Relaxed structures: Ni3InAl2

The outermost plane of Al on both faces of a (110) film of Ni3InAl2 was replaced by Mg, Si or Ga. The film has 24 atoms in its cell. They relaxed, at the in-plane lattice that an earlier step gave it.

A (110) film of Ni3InAl2, about 8 Å thick (on the ordered crystal's own axes), relaxed in PBEsol:
24
Lattice="8.9791 0 0 0 4.1343 0 0 0 19.2014" pbc="T T F"
In 4.49 0 6.212
Al 1.414 0 6.481
Al 7.565 0 6.481
Ni 0 2.067 6.641
Ni 2.727 2.067 6.628
Ni 6.252 2.067 6.628
In 4.49 2.067 8.518
Ni 0 0 8.608
Ni 2.748 0 8.605
Ni 6.231 0 8.605
Al 1.412 2.067 8.579
Al 7.567 2.067 8.579
Al 1.412 0 10.623
Al 7.567 0 10.623
Ni 0 2.067 10.593
Ni 2.748 2.067 10.597
Ni 6.231 2.067 10.597
In 4.49 0 10.684
Ni 0 0 12.56
Ni 2.727 0 12.573
Ni 6.252 0 12.573
Al 1.414 2.067 12.72
Al 7.565 2.067 12.72
In 4.49 2.067 12.989

A (110) film of Ni3InAl2, about 8 Å thick (on the ordered crystal's own axes), relaxed in r2SCAN:
24
Lattice="8.9791 0 0 0 4.1343 0 0 0 19.2014" pbc="T T F"
In 4.49 0 6.185
Al 1.412 0 6.485
Al 7.567 0 6.485
Ni 0 2.067 6.636
Ni 2.725 2.067 6.617
Ni 6.254 2.067 6.617
In 4.49 2.067 8.508
Ni 0 0 8.613
Ni 2.745 0 8.609
Ni 6.234 0 8.609
Al 1.412 2.067 8.571
Al 7.567 2.067 8.571
Al 1.412 0 10.63
Al 7.567 0 10.63
Ni 0 2.067 10.588
Ni 2.745 2.067 10.593
Ni 6.234 2.067 10.593
In 4.49 0 10.693
Ni 0 0 12.566
Ni 2.725 0 12.585
Ni 6.254 0 12.585
Al 1.412 2.067 12.717
Al 7.567 2.067 12.717
In 4.49 2.067 13.017

A (110) film of Ni3InAl2, about 8 Å thick (on the ordered crystal's own axes), with Mg for the outermost Al, relaxed in PBEsol:
24
Lattice="8.9791 0 0 0 4.1343 0 0 0 19.7779" pbc="T T F"
Mg 1.469 0 6.447
Mg 7.51 0 6.447
In 4.49 0 6.508
Ni 0 2.067 6.991
Ni 2.895 2.067 6.983
Ni 6.084 2.067 6.983
Ni 0 0 8.886
Ni 2.729 0 8.87
Ni 6.25 0 8.87
Al 1.412 2.067 8.86
In 4.49 2.067 8.899
Al 7.567 2.067 8.86
Al 1.412 0 10.918
In 4.49 0 10.879
Al 7.567 0 10.918
Ni 0 2.067 10.892
Ni 2.729 2.067 10.908
Ni 6.25 2.067 10.908
Ni 0 0 12.787
Ni 2.895 0 12.795
Ni 6.084 0 12.795
Mg 1.469 2.067 13.331
In 4.49 2.067 13.27
Mg 7.51 2.067 13.331

A (110) film of Ni3InAl2, about 8 Å thick (on the ordered crystal's own axes), with Mg for the outermost Al, relaxed in r2SCAN:
24
Lattice="8.9791 0 0 0 4.1343 0 0 0 19.7779" pbc="T T F"
Mg 1.469 0 6.451
In 4.49 0 6.474
Mg 7.51 0 6.451
Ni 0 2.067 6.978
Ni 2.896 2.067 6.97
Ni 6.083 2.067 6.97
Ni 0 0 8.894
Ni 2.725 0 8.879
Ni 6.254 0 8.879
Al 1.409 2.067 8.851
In 4.49 2.067 8.889
Al 7.57 2.067 8.851
Al 1.409 0 10.926
In 4.49 0 10.889
Al 7.57 0 10.926
Ni 0 2.067 10.884
Ni 2.725 2.067 10.899
Ni 6.254 2.067 10.899
Ni 0 0 12.8
Ni 2.896 0 12.808
Ni 6.083 0 12.808
Mg 1.469 2.067 13.327
In 4.49 2.067 13.304
Mg 7.51 2.067 13.327

A (110) film of Ni3InAl2, about 8 Å thick (on the ordered crystal's own axes), with Si for the outermost Al, relaxed in PBEsol:
24
Lattice="8.9791 0 0 0 4.1343 0 0 0 19.7779" pbc="T T F"
In 4.49 0 6.48
Si 1.37 0 6.858
Si 7.609 0 6.858
Ni 0 2.067 6.9
Ni 2.566 2.067 6.88
Ni 6.413 2.067 6.88
Ni 0 0 8.812
Ni 2.713 0 8.783
Ni 6.266 0 8.783
In 4.49 2.067 8.769
Al 1.408 2.067 8.929
Al 7.571 2.067 8.929
Al 1.408 0 10.849
Al 7.571 0 10.849
In 4.49 0 11.009
Ni 0 2.067 10.966
Ni 2.713 2.067 10.995
Ni 6.266 2.067 10.995
Ni 0 0 12.878
Ni 2.566 0 12.898
Ni 6.413 0 12.898
Si 1.37 2.067 12.92
Si 7.609 2.067 12.92
In 4.49 2.067 13.298

A (110) film of Ni3InAl2, about 8 Å thick (on the ordered crystal's own axes), with Si for the outermost Al, relaxed in r2SCAN:
24
Lattice="8.9791 0 0 0 4.1343 0 0 0 19.7779" pbc="T T F"
In 4.49 0 6.46
Si 1.364 0 6.862
Si 7.615 0 6.862
Ni 0 2.067 6.898
Ni 2.564 2.067 6.87
Ni 6.416 2.067 6.87
Ni 0 0 8.821
Ni 2.71 0 8.786
Ni 6.269 0 8.786
In 4.49 2.067 8.761
Al 1.408 2.067 8.923
Al 7.571 2.067 8.923
Al 1.408 0 10.855
Al 7.571 0 10.855
In 4.49 0 11.017
Ni 0 2.067 10.957
Ni 2.71 2.067 10.992
Ni 6.269 2.067 10.992
Ni 0 0 12.879
Ni 2.564 0 12.908
Ni 6.416 0 12.908
Si 1.364 2.067 12.916
Si 7.615 2.067 12.916
In 4.49 2.067 13.318

A (110) film of Ni3InAl2, about 8 Å thick (on the ordered crystal's own axes), with Ga for the outermost Al, relaxed in PBEsol:
24
Lattice="8.9791 0 0 0 4.1343 0 0 0 19.7779" pbc="T T F"
In 4.49 0 6.517
Ga 1.41 0 6.715
Ga 7.57 0 6.715
Ni 0 2.067 6.924
Ni 2.697 2.067 6.916
Ni 6.282 2.067 6.916
In 4.49 2.067 8.8
Ni 0 0 8.89
Ni 2.746 0 8.884
Ni 6.233 0 8.884
Al 1.407 2.067 8.883
Al 7.572 2.067 8.883
Al 1.407 0 10.895
Al 7.572 0 10.895
Ni 0 2.067 10.888
Ni 2.746 2.067 10.894
Ni 6.233 2.067 10.894
In 4.49 0 10.978
Ni 0 0 12.854
Ni 2.697 0 12.862
Ni 6.282 0 12.862
Ga 1.41 2.067 13.063
Ga 7.57 2.067 13.063
In 4.49 2.067 13.26

A (110) film of Ni3InAl2, about 8 Å thick (on the ordered crystal's own axes), with Ga for the outermost Al, relaxed in r2SCAN:
24
Lattice="8.9791 0 0 0 4.1343 0 0 0 19.7779" pbc="T T F"
In 4.49 0 6.491
Ga 1.409 0 6.711
Ga 7.57 0 6.711
Ni 0 2.067 6.918
Ni 2.695 2.067 6.905
Ni 6.284 2.067 6.905
In 4.49 2.067 8.791
Ni 0 0 8.895
Ni 2.743 0 8.887
Ni 6.236 0 8.887
Al 1.406 2.067 8.877
Al 7.573 2.067 8.877
Al 1.406 0 10.901
Al 7.573 0 10.901
Ni 0 2.067 10.883
Ni 2.743 2.067 10.891
Ni 6.236 2.067 10.891
In 4.49 0 10.987
Ni 0 0 12.86
Ni 2.695 0 12.873
Ni 6.284 0 12.873
Ga 1.409 2.067 13.067
Ga 7.57 2.067 13.067
In 4.49 2.067 13.287
